Relaxed structures: Ni4V2Ge5

A uniaxial stress strained Ni4V2Ge5 along [100]. Positive strain is tensile. Indices refer to the conventional cell of the ordered crystal (Ibam). The atoms and the rest of the lattice relaxed, so that the only stress is the imposed one.

Ni4V2Ge5 (Ibam), -1% uniaxial strain along [100], relaxed in r2SCAN:
{"group": "Ibam", "cell": {"a": 6.912, "b": 17.04, "c": 5.067}, "sites": [["Ge", "4a", 0, 0, 0.25], ["Ge", "8j", 0.1199, 0.4326, 0], ["Ge", "8j", 0.174, 0.1971, 0], ["Ni", "8j", 0.1618, 0.1811, 0.5], ["Ni", "8j", 0.2351, 0.4351, 0.5], ["V", "8g", 0, 0.3118, 0.25]]}

Ni4V2Ge5 (Ibam), -1% uniaxial strain along [100], relaxed in PBEsol:
{"group": "Ibam", "cell": {"a": 6.891, "b": 16.949, "c": 5.026}, "sites": [["Ge", "4a", 0, 0, 0.25], ["Ge", "8j", 0.1255, 0.4339, 0], ["Ge", "8j", 0.1763, 0.2, 0], ["Ni", "8j", 0.1565, 0.1782, 0.5], ["Ni", "8j", 0.2287, 0.432, 0.5], ["V", "8g", 0, 0.3127, 0.25]]}

Ni4V2Ge5 (Ibam), +1% uniaxial strain along [100], relaxed in r2SCAN:
{"group": "Ibam", "cell": {"a": 7.051, "b": 16.944, "c": 5.036}, "sites": [["Ge", "4a", 0, 0, 0.25], ["Ge", "8j", 0.1179, 0.4324, 0], ["Ge", "8j", 0.1736, 0.1966, 0], ["Ni", "8j", 0.1618, 0.1816, 0.5], ["Ni", "8j", 0.2343, 0.4356, 0.5], ["V", "8g", 0, 0.3113, 0.25]]}

Ni4V2Ge5 (Ibam), +1% uniaxial strain along [100], relaxed in PBEsol:
{"group": "Ibam", "cell": {"a": 7.031, "b": 16.851, "c": 4.997}, "sites": [["Ge", "4a", 0, 0, 0.25], ["Ge", "8j", 0.125, 0.4337, 0], ["Ge", "8j", 0.1759, 0.1997, 0], ["Ni", "8j", 0.156, 0.1786, 0.5], ["Ni", "8j", 0.2258, 0.4319, 0.5], ["V", "8g", 0, 0.3123, 0.25]]}

Ni4V2Ge5 (Ibam), +2% uniaxial strain along [100], relaxed in r2SCAN:
{"group": "Ibam", "cell": {"a": 7.121, "b": 16.899, "c": 5.021}, "sites": [["Ge", "4a", 0, 0, 0.25], ["Ge", "8j", 0.1169, 0.4324, 0.5], ["Ge", "8j", 0.1734, 0.1965, 0.5], ["Ni", "8j", 0.1619, 0.1816, 0], ["Ni", "8j", 0.2339, 0.4358, 0], ["V", "8g", 0, 0.311, 0.25]]}

Ni4V2Ge5 (Ibam), +2% uniaxial strain along [100], relaxed in PBEsol:
{"group": "Ibam", "cell": {"a": 7.1, "b": 16.8, "c": 4.984}, "sites": [["Ge", "4a", 0, 0, 0.25], ["Ge", "8j", 0.1248, 0.4337, 0], ["Ge", "8j", 0.1757, 0.1997, 0], ["Ni", "8j", 0.1557, 0.1786, 0.5], ["Ni", "8j", 0.2242, 0.4318, 0.5], ["V", "8g", 0, 0.3121, 0.25]]}

Ni4V2Ge5 (Ibam), +2% uniaxial strain along [100], other dimensions held, relaxed in r2SCAN:
{"group": "Ibam", "cell": {"a": 7.121, "b": 16.993, "c": 5.051}, "sites": [["Ge", "4a", 0, 0, 0.25], ["Ge", "8j", 0.1166, 0.4321, 0], ["Ge", "8j", 0.1726, 0.1958, 0], ["Ni", "8j", 0.1635, 0.1827, 0.5], ["Ni", "8j", 0.2342, 0.4362, 0.5], ["V", "8g", 0, 0.311, 0.25]]}

Ni4V2Ge5 (Ibam), +2% uniaxial strain along [100], other dimensions held, relaxed in PBEsol:
{"group": "Ibam", "cell": {"a": 7.1, "b": 16.901, "c": 5.011}, "sites": [["Ge", "4a", 0, 0, 0.25], ["Ge", "8j", 0.1249, 0.4334, 0], ["Ge", "8j", 0.1751, 0.1991, 0], ["Ni", "8j", 0.1572, 0.1796, 0.5], ["Ni", "8j", 0.2238, 0.432, 0.5], ["V", "8g", 0, 0.312, 0.25]]}
